Relaxed structures: TaMo3

One point defect at a time was put into TaMo3: Ta-on-Mo antisite (next to 8 Mo); Mo vacancy (next to 4 Mo and 4 Ta). The perfect cell has 32 atoms. Its lattice was held, and the atoms relaxed.

TaMo3 (P4/mmm), relaxed in r2SCAN:
{"group": "P4/mmm", "cell": {"a": 4.5, "c": 3.187}, "sites": [["Mo", "1c", 0.5, 0.5, 0], ["Mo", "2e", 0, 0.5, 0.5], ["Ta", "1a", 0, 0, 0]]}

TaMo3 (P4/mmm), relaxed in PBEsol:
{"group": "P4/mmm", "cell": {"a": 4.47, "c": 3.166}, "sites": [["Mo", "1c", 0.5, 0.5, 0], ["Mo", "2e", 0, 0.5, 0.5], ["Ta", "1a", 0, 0, 0]]}

A neutral Ta-on-Mo antisite (next to 8 Mo) in TaMo3 (P4/mmm), 32-atom cell, relaxed in r2SCAN:
{"group": "I4/mmm", "cell": {"a": 9.001, "c": 12.75}, "sites": [["Mo", "2b", 0, 0, 0.5], ["Mo", "4c", 0, 0.5, 0], ["Mo", "4d", 0, 0.5, 0.25], ["Mo", "4e", 0, 0, 0.25], ["Mo", "16n", 0, 0.2493, 0.3753], ["Mo", "16n", 0, 0.2522, 0.126], ["Ta", "2a", 0, 0, 0], ["Ta", "8f", 0.25, 0.25, 0.25], ["Ta", "8h", 0.2498, 0.2498, 0]]}

A neutral Ta-on-Mo antisite (next to 8 Mo) in TaMo3 (P4/mmm), 32-atom cell, relaxed in PBEsol:
{"group": "I4/mmm", "cell": {"a": 8.94, "c": 12.663}, "sites": [["Mo", "2a", 0, 0, 0], ["Mo", "4c", 0, 0.5, 0], ["Mo", "4d", 0, 0.5, 0.25], ["Mo", "4e", 0, 0, 0.2499], ["Mo", "16n", 0, 0.2494, 0.1247], ["Mo", "16n", 0, 0.252, 0.3741], ["Ta", "2b", 0, 0, 0.5], ["Ta", "8f", 0.25, 0.25, 0.25], ["Ta", "8h", 0.2499, 0.2499, 0.5]]}

A neutral Mo vacancy (next to 4 Mo and 4 Ta) in TaMo3 (P4/mmm), 32-atom cell, relaxed in r2SCAN:
{"group": "Immm", "cell": {"a": 9.001, "b": 9.001, "c": 12.75}, "sites": [["Mo", "2b", 0, 0.5, 0.5], ["Mo", "2c", 0, 0, 0.5], ["Mo", "2d", 0, 0.5, 0], ["Mo", "4i", 0, 0, 0.2498], ["Mo", "4j", 0, 0.5, 0.2504], ["Mo", "8k", 0.25, 0.25, 0.25], ["Mo", "8l", 0, 0.2486, 0.1239], ["Mo", "8l", 0, 0.2515, 0.3749], ["Mo", "8n", 0.2481, 0.2505, 0], ["Ta", "8m", 0.2443, 0, 0.1227], ["Ta", "8m", 0.2493, 0.5, 0.126]]}

A neutral Mo vacancy (next to 4 Mo and 4 Ta) in TaMo3 (P4/mmm), 32-atom cell, relaxed in PBEsol:
{"group": "Immm", "cell": {"a": 8.94, "b": 8.94, "c": 12.663}, "sites": [["Mo", "2b", 0, 0.5, 0.5], ["Mo", "2c", 0, 0, 0.5], ["Mo", "2d", 0, 0.5, 0], ["Mo", "4i", 0, 0, 0.2499], ["Mo", "4j", 0, 0.5, 0.2503], ["Mo", "8k", 0.25, 0.25, 0.25], ["Mo", "8l", 0, 0.2487, 0.1239], ["Mo", "8l", 0, 0.2514, 0.375], ["Mo", "8n", 0.2483, 0.2506, 0], ["Ta", "8m", 0.2443, 0, 0.1227], ["Ta", "8m", 0.2495, 0.5, 0.1259]]}
